Relaxed structures: C4H5IN2O

Biaxial strain was applied to C4H5IN2O in the (010) plane. Positive strain is tensile. The atoms and the rest of the lattice relaxed, so that the only stress is the imposed one.

C4H5IN2O (P-1), relaxed in HSE06+D3 (VASP):
{"group": "P-1", "cell": {"a": 6.237, "b": 7.363, "c": 7.776, "alpha": 95.84, "beta": 98.48, "gamma": 113.26}, "sites": [["C", "2i", 0.1294, 0.8158, 0.6224], ["C", "2i", 0.2484, 0.9067, 0.1402], ["C", "2i", 0.3798, 0.9097, 0.7182], ["C", "2i", 0.4542, 0.8974, 0.2398], ["H", "2i", 0.0038, 0.3771, 0.8887], ["H", "2i", 0.0161, 0.8575, 0.6979], ["H", "2i", 0.0638, 0.653, 0.6009], ["H", "2i", 0.0955, 0.2174, 0.9949], ["H", "2i", 0.1126, 0.8642, 0.495], ["I", "2i", 0.4921, 0.6431, 0.2901], ["N", "2i", 0.0406, 0.7505, 0.0611], ["N", "2i", 0.2896, 0.0942, 0.1274], ["O", "2i", 0.474, 0.7902, 0.7846]]}

C4H5IN2O (P-1), relaxed in r2SCAN+D3(BJ)-ATM (our DFT code):
{"group": "P-1", "cell": {"a": 6.298, "b": 7.349, "c": 7.532, "alpha": 96.9, "beta": 98.17, "gamma": 113.12}, "sites": [["C", "2i", 0.1315, 0.8179, 0.6233], ["C", "2i", 0.2476, 0.9043, 0.139], ["C", "2i", 0.3808, 0.9106, 0.7194], ["C", "2i", 0.4522, 0.8962, 0.2396], ["H", "2i", 0.0028, 0.3781, 0.8849], ["H", "2i", 0.0223, 0.8614, 0.7046], ["H", "2i", 0.0643, 0.6544, 0.5986], ["H", "2i", 0.0958, 0.2209, 0.9932], ["H", "2i", 0.1128, 0.8669, 0.4932], ["I", "2i", 0.4904, 0.6406, 0.2905], ["N", "2i", 0.0403, 0.7461, 0.0589], ["N", "2i", 0.2881, 0.0921, 0.1239], ["O", "2i", 0.4729, 0.7905, 0.7874]]}

C4H5IN2O (P-1), -1.5% biaxial strain in the (010) plane, relaxed in HSE06+D3 (VASP):
{"group": "P-1", "cell": {"a": 6.167, "b": 7.375, "c": 7.633, "alpha": 96.47, "beta": 98.68, "gamma": 111.82}, "sites": [["C", "2i", 0.1282, 0.8249, 0.619], ["C", "2i", 0.2483, 0.903, 0.1401], ["C", "2i", 0.3793, 0.9173, 0.7162], ["C", "2i", 0.4562, 0.8926, 0.2415], ["H", "2i", 0.0016, 0.3756, 0.8875], ["H", "2i", 0.0129, 0.8635, 0.6983], ["H", "2i", 0.0674, 0.6638, 0.5932], ["H", "2i", 0.0966, 0.2169, 0.9965], ["H", "2i", 0.1078, 0.8753, 0.491], ["I", "2i", 0.4952, 0.6387, 0.2922], ["N", "2i", 0.0409, 0.7493, 0.0601], ["N", "2i", 0.2869, 0.0886, 0.1265], ["O", "2i", 0.4765, 0.7984, 0.7842]]}

C4H5IN2O (P-1), -1.5% biaxial strain in the (010) plane, relaxed in rVV10 (our DFT code):
{"group": "P-1", "cell": {"a": 6.146, "b": 7.324, "c": 7.376, "alpha": 96.85, "beta": 97.57, "gamma": 112.67}, "sites": [["C", "2i", 0.1192, 0.8166, 0.6115], ["C", "2i", 0.2499, 0.9021, 0.1398], ["C", "2i", 0.3727, 0.9107, 0.7116], ["C", "2i", 0.4601, 0.8948, 0.2425], ["H", "2i", 0.0014, 0.8554, 0.6945], ["H", "2i", 0.0024, 0.3839, 0.8862], ["H", "2i", 0.0544, 0.6521, 0.5835], ["H", "2i", 0.0995, 0.2255, 0.9982], ["H", "2i", 0.1015, 0.8687, 0.479], ["I", "2i", 0.4999, 0.3662, 0.7102], ["N", "2i", 0.0416, 0.7413, 0.055], ["N", "2i", 0.2852, 0.0914, 0.1272], ["O", "2i", 0.4697, 0.788, 0.7794]]}

C4H5IN2O (P-1), -1.5% biaxial strain in the (010) plane, relaxed in r2SCAN+D3(BJ) (our DFT code):
{"group": "P-1", "cell": {"a": 6.194, "b": 7.351, "c": 7.381, "alpha": 97.22, "beta": 98.16, "gamma": 112.3}, "sites": [["C", "2i", 0.1259, 0.8217, 0.6178], ["C", "2i", 0.2481, 0.902, 0.139], ["C", "2i", 0.3774, 0.9141, 0.716], ["C", "2i", 0.4561, 0.8939, 0.2414], ["H", "2i", 0.0015, 0.3781, 0.8846], ["H", "2i", 0.0134, 0.863, 0.7015], ["H", "2i", 0.0614, 0.6592, 0.5904], ["H", "2i", 0.0983, 0.2219, 0.9955], ["H", "2i", 0.1058, 0.8719, 0.486], ["I", "2i", 0.4957, 0.6381, 0.2916], ["N", "2i", 0.0403, 0.7446, 0.0572], ["N", "2i", 0.2862, 0.0888, 0.1242], ["O", "2i", 0.4731, 0.7946, 0.7852]]}

C4H5IN2O (P-1), -1.5% biaxial strain in the (010) plane, relaxed in r2SCAN+D3(BJ)-ATM (our DFT code):
{"group": "P-1", "cell": {"a": 6.213, "b": 7.374, "c": 7.41, "alpha": 97.04, "beta": 98.25, "gamma": 112.3}, "sites": [["C", "2i", 0.1281, 0.8233, 0.6178], ["C", "2i", 0.2481, 0.9021, 0.1388], ["C", "2i", 0.3787, 0.9151, 0.7162], ["C", "2i", 0.4554, 0.8936, 0.241], ["H", "2i", 0.0009, 0.3771, 0.885], ["H", "2i", 0.015, 0.8622, 0.7015], ["H", "2i", 0.0647, 0.6614, 0.5884], ["H", "2i", 0.0974, 0.2209, 0.9954], ["H", "2i", 0.1082, 0.8756, 0.4875], ["I", "2i", 0.4951, 0.6385, 0.2911], ["N", "2i", 0.0408, 0.7454, 0.0571], ["N", "2i", 0.2861, 0.0884, 0.1243], ["O", "2i", 0.474, 0.7957, 0.785]]}

C4H5IN2O (P-1), -3% biaxial strain in the (010) plane, relaxed in HSE06+D3 (VASP):
{"group": "P-1", "cell": {"a": 6.073, "b": 7.395, "c": 7.517, "alpha": 96.59, "beta": 98.68, "gamma": 110.84}, "sites": [["C", "2i", 0.1259, 0.829, 0.6136], ["C", "2i", 0.2488, 0.9004, 0.1395], ["C", "2i", 0.378, 0.9217, 0.7133], ["C", "2i", 0.4599, 0.8897, 0.2423], ["H", "2i", 0.0014, 0.6247, 0.1116], ["H", "2i", 0.0055, 0.8611, 0.6953], ["H", "2i", 0.0721, 0.6699, 0.5828], ["H", "2i", 0.0975, 0.2173, 0.9991], ["H", "2i", 0.1035, 0.883, 0.4859], ["I", "2i", 0.4994, 0.364, 0.7084], ["N", "2i", 0.0423, 0.7481, 0.0576], ["N", "2i", 0.2833, 0.0845, 0.127], ["O", "2i", 0.4797, 0.8037, 0.7817]]}

C4H5IN2O (P-1), -3% biaxial strain in the (010) plane, relaxed in rVV10 (our DFT code):
{"group": "P-1", "cell": {"a": 6.053, "b": 7.263, "c": 7.348, "alpha": 97.01, "beta": 111.58, "gamma": 97.56}, "sites": [["C", "2i", 0.1182, 0.6057, 0.8219], ["C", "2i", 0.2504, 0.1386, 0.8989], ["C", "2i", 0.3723, 0.7085, 0.9162], ["C", "2i", 0.4634, 0.2432, 0.8914], ["H", "2i", 0.001, 0.1129, 0.6169], ["H", "2i", 0.0049, 0.3088, 0.1456], ["H", "2i", 0.0606, 0.5726, 0.6597], ["H", "2i", 0.0984, 0.4735, 0.8775], ["H", "2i", 0.0998, 0.0015, 0.2259], ["I", "2i", 0.4954, 0.7106, 0.3694], ["N", "2i", 0.0435, 0.0517, 0.7399], ["N", "2i", 0.2811, 0.1269, 0.0862], ["O", "2i", 0.4739, 0.777, 0.7947]]}

C4H5IN2O (P-1), -3% biaxial strain in the (010) plane, relaxed in r2SCAN+D3(BJ) (our DFT code):
{"group": "P-1", "cell": {"a": 6.1, "b": 7.269, "c": 7.373, "alpha": 97.29, "beta": 111.38, "gamma": 98.16}, "sites": [["C", "2i", 0.1239, 0.6118, 0.826], ["C", "2i", 0.2484, 0.1379, 0.8993], ["C", "2i", 0.3764, 0.7129, 0.9186], ["C", "2i", 0.4593, 0.2422, 0.891], ["H", "2i", 0.0012, 0.1143, 0.6223], ["H", "2i", 0.0063, 0.6974, 0.8618], ["H", "2i", 0.0652, 0.5804, 0.6653], ["H", "2i", 0.0994, 0.9988, 0.2225], ["H", "2i", 0.1024, 0.4799, 0.8792], ["I", "2i", 0.4993, 0.709, 0.3645], ["N", "2i", 0.0415, 0.054, 0.7432], ["N", "2i", 0.2825, 0.1243, 0.0846], ["O", "2i", 0.4763, 0.7826, 0.8]]}

C4H5IN2O (P-1), -3% biaxial strain in the (010) plane, relaxed in r2SCAN+D3(BJ)-ATM (our DFT code):
{"group": "P-1", "cell": {"a": 6.118, "b": 7.297, "c": 7.397, "alpha": 97.24, "beta": 111.3, "gamma": 98.26}, "sites": [["C", "2i", 0.1261, 0.6121, 0.8275], ["C", "2i", 0.2484, 0.1377, 0.8994], ["C", "2i", 0.3777, 0.7132, 0.9195], ["C", "2i", 0.4586, 0.2419, 0.8909], ["H", "2i", 0.0018, 0.114, 0.6236], ["H", "2i", 0.0084, 0.6979, 0.8616], ["H", "2i", 0.0683, 0.579, 0.6675], ["H", "2i", 0.0985, 0.9987, 0.2215], ["H", "2i", 0.1045, 0.4816, 0.8821], ["I", "2i", 0.4995, 0.7088, 0.3635], ["N", "2i", 0.042, 0.054, 0.7441], ["N", "2i", 0.2824, 0.124, 0.084], ["O", "2i", 0.4773, 0.7829, 0.8012]]}

C4H5IN2O (P-1), -4.5% biaxial strain in the (010) plane, relaxed in HSE06+D3 (VASP):
{"group": "P-1", "cell": {"a": 5.98, "b": 7.4, "c": 7.417, "alpha": 96.76, "beta": 109.82, "gamma": 98.68}, "sites": [["C", "2i", 0.1237, 0.6086, 0.8326], ["C", "2i", 0.2495, 0.1384, 0.8971], ["C", "2i", 0.3768, 0.7104, 0.9263], ["C", "2i", 0.4637, 0.2433, 0.8867], ["H", "2i", 0.0002, 0.3099, 0.1347], ["H", "2i", 0.0046, 0.1107, 0.6247], ["H", "2i", 0.0741, 0.5805, 0.6751], ["H", "2i", 0.098, 0.0023, 0.2184], ["H", "2i", 0.0997, 0.4773, 0.8831], ["I", "2i", 0.4935, 0.7083, 0.3666], ["N", "2i", 0.0441, 0.0544, 0.746], ["N", "2i", 0.2795, 0.1265, 0.0794], ["O", "2i", 0.4833, 0.7797, 0.8097]]}

C4H5IN2O (P-1), -4.5% biaxial strain in the (010) plane, relaxed in rVV10 (our DFT code):
{"group": "P-1", "cell": {"a": 5.96, "b": 7.151, "c": 7.38, "alpha": 97.39, "beta": 110.19, "gamma": 97.57}, "sites": [["C", "2i", 0.1188, 0.6013, 0.827], ["C", "2i", 0.2502, 0.1369, 0.8948], ["C", "2i", 0.3732, 0.7064, 0.9223], ["C", "2i", 0.4664, 0.2435, 0.8876], ["H", "2i", 0.0049, 0.1125, 0.6175], ["H", "2i", 0.0089, 0.3111, 0.1452], ["H", "2i", 0.0696, 0.565, 0.6674], ["H", "2i", 0.0953, 0.4684, 0.8833], ["H", "2i", 0.1005, 0.0046, 0.2273], ["I", "2i", 0.4896, 0.7107, 0.372], ["N", "2i", 0.0452, 0.0484, 0.7374], ["N", "2i", 0.2752, 0.1254, 0.0795], ["O", "2i", 0.4806, 0.7761, 0.8027]]}

C4H5IN2O (P-1), -4.5% biaxial strain in the (010) plane, relaxed in r2SCAN+D3(BJ) (our DFT code):
{"group": "P-1", "cell": {"a": 6.006, "b": 7.156, "c": 7.4, "alpha": 97.4, "beta": 110.33, "gamma": 98.16}, "sites": [["C", "2i", 0.1227, 0.6066, 0.8298], ["C", "2i", 0.2488, 0.1363, 0.896], ["C", "2i", 0.3761, 0.71, 0.9233], ["C", "2i", 0.4627, 0.2429, 0.8881], ["H", "2i", 0.0009, 0.6925, 0.8641], ["H", "2i", 0.0047, 0.1129, 0.6224], ["H", "2i", 0.0694, 0.5756, 0.6711], ["H", "2i", 0.0995, 0.4721, 0.8814], ["H", "2i", 0.0999, 0.0029, 0.2238], ["I", "2i", 0.4935, 0.7089, 0.3666], ["N", "2i", 0.0435, 0.0501, 0.7411], ["N", "2i", 0.278, 0.1233, 0.0793], ["O", "2i", 0.481, 0.7809, 0.8063]]}

C4H5IN2O (P-1), -4.5% biaxial strain in the (010) plane, relaxed in r2SCAN+D3(BJ)-ATM (our DFT code):
{"group": "P-1", "cell": {"a": 6.024, "b": 7.184, "c": 7.426, "alpha": 97.4, "beta": 110.24, "gamma": 98.26}, "sites": [["C", "2i", 0.1247, 0.6074, 0.8314], ["C", "2i", 0.2485, 0.1362, 0.896], ["C", "2i", 0.3774, 0.7107, 0.9242], ["C", "2i", 0.4619, 0.2427, 0.8879], ["H", "2i", 0.0032, 0.6937, 0.8643], ["H", "2i", 0.005, 0.113, 0.6238], ["H", "2i", 0.0721, 0.575, 0.6733], ["H", "2i", 0.0992, 0.0024, 0.2229], ["H", "2i", 0.1011, 0.4743, 0.8842], ["I", "2i", 0.4938, 0.7085, 0.3655], ["N", "2i", 0.0437, 0.0504, 0.7419], ["N", "2i", 0.2777, 0.1229, 0.0785], ["O", "2i", 0.482, 0.7815, 0.8076]]}

C4H5IN2O (P-1), -4.5% biaxial strain in the (010) plane, other dimensions held, relaxed in HSE06+D3 (VASP):
{"group": "P-1", "cell": {"a": 5.979, "b": 7.302, "c": 7.401, "alpha": 95.67, "beta": 98.68, "gamma": 112.28}, "sites": [["C", "2i", 0.1112, 0.8198, 0.6072], ["C", "2i", 0.2497, 0.9003, 0.1395], ["C", "2i", 0.3685, 0.9158, 0.7096], ["C", "2i", 0.4644, 0.8911, 0.2441], ["H", "2i", 0.0043, 0.3836, 0.8899], ["H", "2i", 0.0104, 0.1403, 0.3155], ["H", "2i", 0.049, 0.6572, 0.5863], ["H", "2i", 0.0935, 0.8673, 0.4728], ["H", "2i", 0.1042, 0.2229, 0.0018], ["I", "2i", 0.4989, 0.3674, 0.7077], ["N", "2i", 0.0384, 0.7434, 0.0558], ["N", "2i", 0.2866, 0.0881, 0.1277], ["O", "2i", 0.4707, 0.7961, 0.7788]]}

C4H5IN2O (P-1), -4.5% biaxial strain in the (010) plane, other dimensions held, relaxed in rVV10 (our DFT code):
{"group": "P-1", "cell": {"a": 5.959, "b": 7.151, "c": 7.241, "alpha": 96.47, "beta": 112.7, "gamma": 97.56}, "sites": [["C", "2i", 0.1036, 0.6013, 0.8135], ["C", "2i", 0.2508, 0.1389, 0.8999], ["C", "2i", 0.3628, 0.7061, 0.9097], ["C", "2i", 0.4672, 0.2451, 0.8936], ["H", "2i", 0.0045, 0.8867, 0.39], ["H", "2i", 0.0201, 0.3154, 0.1481], ["H", "2i", 0.038, 0.5739, 0.6475], ["H", "2i", 0.0876, 0.464, 0.8658], ["H", "2i", 0.1076, 0.0026, 0.2306], ["I", "2i", 0.4961, 0.71, 0.3721], ["N", "2i", 0.0387, 0.0516, 0.7364], ["N", "2i", 0.2849, 0.1263, 0.091], ["O", "2i", 0.4639, 0.7765, 0.7862]]}

C4H5IN2O (P-1), -4.5% biaxial strain in the (010) plane, other dimensions held, relaxed in r2SCAN+D3(BJ) (our DFT code):
{"group": "P-1", "cell": {"a": 6.005, "b": 7.156, "c": 7.274, "alpha": 96.45, "beta": 112.63, "gamma": 98.15}, "sites": [["C", "2i", 0.1099, 0.6062, 0.8171], ["C", "2i", 0.249, 0.138, 0.9], ["C", "2i", 0.3673, 0.7098, 0.9121], ["C", "2i", 0.4634, 0.2441, 0.8931], ["H", "2i", 0.0039, 0.8862, 0.3851], ["H", "2i", 0.0093, 0.3105, 0.1429], ["H", "2i", 0.0444, 0.5801, 0.653], ["H", "2i", 0.0922, 0.4696, 0.8679], ["H", "2i", 0.1063, 0.001, 0.2275], ["I", "2i", 0.499, 0.708, 0.3671], ["N", "2i", 0.0376, 0.0529, 0.7393], ["N", "2i", 0.2856, 0.1244, 0.089], ["O", "2i", 0.4675, 0.7808, 0.7917]]}

C4H5IN2O (P-1), -4.5% biaxial strain in the (010) plane, other dimensions held, relaxed in r2SCAN+D3(BJ)-ATM (our DFT code):
{"group": "P-1", "cell": {"a": 6.023, "b": 7.184, "c": 7.288, "alpha": 96.64, "beta": 112.17, "gamma": 98.25}, "sites": [["C", "2i", 0.1128, 0.6078, 0.8188], ["C", "2i", 0.2494, 0.1382, 0.9002], ["C", "2i", 0.3692, 0.7105, 0.9134], ["C", "2i", 0.4633, 0.2437, 0.8929], ["H", "2i", 0.0013, 0.8857, 0.383], ["H", "2i", 0.0058, 0.3089, 0.141], ["H", "2i", 0.0491, 0.5819, 0.6555], ["H", "2i", 0.0936, 0.4715, 0.8688], ["H", "2i", 0.1042, 0.0004, 0.226], ["I", "2i", 0.498, 0.7085, 0.3665], ["N", "2i", 0.0393, 0.0535, 0.7406], ["N", "2i", 0.2846, 0.1245, 0.0883], ["O", "2i", 0.47, 0.7812, 0.7935]]}
